Relaxed structures: SnSi4C3Ge2

One point defect at a time was put into SnSi4C3Ge2: C vacancy (site 1 of 3); Si vacancy (site 2 of 4); Ge interstitial. The perfect cell has 30 atoms. Its lattice was held, and the atoms relaxed.

SnSi4C3Ge2 (Cm), relaxed in PBE (GPAW):
{"group": "Cm", "cell": {"a": 12.997, "b": 3.197, "c": 9.284, "beta": 125.91}, "sites": [["C", "2a", 0.0723, 0.5, 0.4632], ["C", "2a", 0.2208, 0, 0.8144], ["C", "2a", 0.3189, 0.5, 0.1695], ["Ge", "2a", 0.0165, 0, 0.0341], ["Ge", "2a", 0.3088, 0, 0.4878], ["Si", "2a", 0.1545, 0, 0.5669], ["Si", "2a", 0.1903, 0.5, 0.2158], ["Si", "2a", 0.2951, 0.5, 0.9466], ["Si", "2a", 0.4046, 0, 0.3018], ["Sn", "2a", 0.0182, 0, 0.7499]]}

A neutral C vacancy (site 1 of 3) in SnSi4C3Ge2 (Cm), 30-atom cell, relaxed in PBE (GPAW):
29
Lattice="6.4916 -4.7962 -0.295 -6.4916 -4.7962 0.295 -1.3928 -4.7962 -7.4636" pbc="T T T"
Ge 5.054 -9.433 -7.526
Ge -1.288 -11.191 -7.375
Ge -1.438 -8.152 -7.231
C 1.805 -6.395 -6.353
C 1.822 -9.571 -6.273
Si -0.159 -6.395 -6.075
C -4.669 -8.015 -5.978
Si -0.058 -9.651 -5.746
Si -6.549 -7.935 -5.451
Si 2.192 -7.971 -5.303
Si -4.125 -6.395 -5.133
Si -4.299 -9.614 -5.008
C 3.681 -8.004 -4.269
C -2.811 -9.582 -3.974
C -2.837 -6.395 -3.925
Si 4.412 -6.395 -3.904
Ge 0.145 -7.756 -3.805
Ge 0.145 -5.033 -3.805
Ge 0.326 -11.191 -3.697
Si -2.279 -7.986 -3.158
Si -2.279 -4.804 -3.158
Sn 1.472 -9.426 -1.935
Sn 1.472 -3.363 -1.935
Sn 2.241 -6.395 -1.785
C -2.738 -7.951 -1.288
C -2.738 -4.838 -1.288
Si 4.007 -4.731 -0.56
Si -2.41 -6.395 -0.294
Si -2.484 -3.262 -0.265

A neutral Si vacancy (site 2 of 4) in SnSi4C3Ge2 (Cm), 30-atom cell, relaxed in PBE (GPAW):
29
Lattice="6.4916 -4.7962 -0.295 -6.4916 -4.7962 0.295 -1.3928 -4.7962 -7.4636" pbc="T T T"
Ge -1.41 -11.241 -7.17
Ge -1.452 -7.7 -7.074
Ge -1.452 -5.19 -7.074
C 1.776 -9.617 -6.368
C 1.962 -6.445 -6.373
C -4.715 -8.069 -6.073
Si -0.141 -9.473 -6.04
Si -6.633 -8.213 -5.745
Si 2.236 -7.994 -5.443
Si -4.256 -9.691 -5.148
Si -4.322 -6.445 -5.104
C 3.535 -8.052 -4.202
Ge -0.005 -11.241 -3.935
C -2.956 -9.634 -3.907
C -2.944 -6.445 -3.946
Ge 0.078 -8.165 -3.796
Ge 0.078 -4.725 -3.796
Si 4.09 -6.445 -3.459
Si -2.396 -8.04 -3.168
Si -2.396 -4.849 -3.168
Sn 1.435 -6.445 -1.932
Sn 1.375 -3.224 -1.844
C 3.712 -6.445 -1.586
Sn -5.116 -4.869 -1.549
C -2.795 -8.037 -1.297
C -2.795 -4.853 -1.297
Si 4.053 -4.839 -0.606
Si -2.462 -6.445 -0.312
Si -2.439 -3.255 -0.311

A neutral Ge interstitial in SnSi4C3Ge2 (Cm), 30-atom cell, relaxed in PBE (GPAW):
31
Lattice="6.4916 -4.7962 -0.295 -6.4916 -4.7962 0.295 -1.3928 -4.7962 -7.4636" pbc="T T T"
Ge -1.56 -13.899 -7.302
Ge -1.378 -10.951 -7.159
C 2.042 -9.584 -6.543
C -4.338 -11.219 -6.152
C -4.585 -7.994 -6.209
Si 0.261 -9.149 -6.031
Si 3.073 -8.047 -5.945
Ge -1.583 -6.324 -5.94
Si -6.448 -7.907 -5.659
Si 0.616 -6.913 -5.467
Si -4.054 -9.569 -5.254
Si -4.261 -6.376 -5.203
C 3.701 -7.983 -4.292
Ge 0.036 -10.813 -4.249
C -2.682 -6.369 -4.202
C -2.762 -9.537 -4.046
Ge 0.25 -4.63 -3.939
Si 4.203 -6.363 -3.601
Si -2.219 -7.97 -3.258
Ge 0.268 -7.901 -3.309
Si -2.206 -4.762 -3.264
Sn 1.399 -3.05 -2.088
Sn 1.534 -6.121 -1.861
C 3.827 -6.389 -1.746
Sn -5.064 -5.017 -1.611
C -2.834 -7.936 -1.468
C -2.819 -4.816 -1.468
Si 4.068 -4.75 -0.858
Si -2.385 -6.377 -0.502
Si -2.485 -3.228 -0.515
Ge -0.171 -3.476 0.001
